Fe2Ga2O5 (P-3m1)

Fe2Ga2O5 was modelled from Fe2Ga2S5 (P-3m1) by replacing S by O.

We optimised the atoms and lattice with plane-wave r2SCAN+rVV10 in our DFT code, keeping the symmetry. We then ran the hybrid HSE06 (our DFT code) and PBEsol+SOC (VASP) on the result. For comparison we relaxed it with rVV10 (our DFT code).

Computing times, on virtual CPUs of a shared AMD EPYC server
Method | k-points | One run
r2SCAN+rVV10 (our DFT code) | 12×12×3 | 91 s on 1 CPU
r2SCAN+rVV10 (VASP) | 12×12×3 | not given
rVV10 (our DFT code) | 12×12×3 | 39 s on 1 CPU
PBEsol+SOC (VASP) | 12×12×3 | not given
r2SCAN+rVV10 (our DFT code, second run) | 12×12×3 | 70 s on 1 CPU
HSE06 (our DFT code) | 11×11×3 | 1.7 min on 8 CPUs
HSE06 (VASP) | 7×7×2 | not given
PBEsol+DMFT (w2dynamics) | 12×12×4 | not given
One run is the wall time to compute the 9-atom cell from scratch, at fixed geometry with those k-points, plus any analysis of its bands, orbitals and charges, which differs between methods. DMFT's k-points and times are for primitive cells, which can have fewer atoms, and one run covers its bands and all the iterations of its loop.

HSE06 tends to make a metal's bands too wide and its moments too large, so a GGA is often nearer to measurement. The density of states is a broadened average over interpolated bands, and can be 20% or more from the value at the Fermi level itself. Bulk Fe2Ga2O5 was computed with parallel spins. At its relaxed geometry under rVV10, the lower of two antiparallel starts ends about 40 meV per magnetic atom higher, and no other order was tried.

The crystal is trigonal (P-3m1). Its primitive cell in extended XYZ format, in Å:
9
Lattice="3.117 0 0 -1.5585 2.6994 0 0 0 11.6029" pbc="T T T"
O 0 0 0
O 0 1.8 4.648
O 1.559 0.9 6.955
O 0 1.8 9.349
O 1.559 0.9 2.254
Fe 0 1.8 1.166
Fe 1.559 0.9 10.437
Ga 0 1.8 7.534
Ga 1.559 0.9 4.069

Property | Method and value
Formation energy (eV/atom) | r2SCAN+rVV10 gives −1.702, rVV10 gives −1.499
Spin moment per atom (μB) | r2SCAN+rVV10 gives 0.91, HSE06 gives 0.90, rVV10 gives 0.91, PBEsol+SOC gives 0.91
Volume per atom (Å³) | r2SCAN+rVV10 gives 10.85, rVV10 gives 11.42
Bulk modulus (GPa) | rVV10 gives 104
Density of states at E_F (states/eV per atom) | r2SCAN+rVV10 gives 0.25, HSE06 gives 0.12, rVV10 gives 0.33, PBEsol+SOC gives 0.34
Shear modulus (GPa) | rVV10 gives 44
Highest phonon at Γ (cm⁻¹) | rVV10 gives 619

It has no band gap in r2SCAN+rVV10, and the states at the Fermi level are mainly Fe d. It has none in HSE06 either. Dynamical mean-field theory (PBEsol+DMFT in w2dynamics; U = 7.2 eV and J = 0.82 eV on Fe d; a static U of 8 eV on O p) describes the paramagnet at 600 K. Such results depend on U and J, and some true Mott insulators stay metals. The paramagnet is a bad metal with frozen moments, and no quasiparticles at the Fermi level. It has unscreened d moments of up to 3.9 μB.

At 0 K, rVV10 finds no imaginary vibration at the zone centre.